Relaxed structures: ZrPtS4

Hydrostatic pressure was applied to ZrPtS4. The atoms and the lattice relaxed at each pressure.

ZrPtS4 (P2/c), at 1 GPa, relaxed in PBE+D3(BJ):
{"group": "P2/c", "cell": {"a": 5.575, "b": 6.855, "c": 6.137, "beta": 91.42}, "sites": [["Pt", "2e", 0, 0.1402, 0.75], ["S", "4g", 0.2393, 0.1048, 0.429], ["S", "4g", 0.2788, 0.3736, 0.929], ["Zr", "2e", 0, 0.3869, 0.25]]}

ZrPtS4 (P2/c), at 2 GPa, relaxed in PBE+D3(BJ):
{"group": "P2/c", "cell": {"a": 5.498, "b": 6.827, "c": 6.114, "beta": 91.27}, "sites": [["Pt", "2e", 0, 0.1413, 0.75], ["S", "4g", 0.2428, 0.1048, 0.4279], ["S", "4g", 0.2837, 0.3743, 0.9291], ["Zr", "2e", 0, 0.387, 0.25]]}

ZrPtS4 (P2/c), at 4 GPa, relaxed in PBE+D3(BJ):
{"group": "P2/c", "cell": {"a": 5.384, "b": 6.777, "c": 6.07, "beta": 91.04}, "sites": [["Pt", "2e", 0, 0.1431, 0.75], ["S", "4g", 0.2483, 0.1048, 0.4262], ["S", "4g", 0.2914, 0.3754, 0.9293], ["Zr", "2e", 0, 0.3871, 0.25]]}
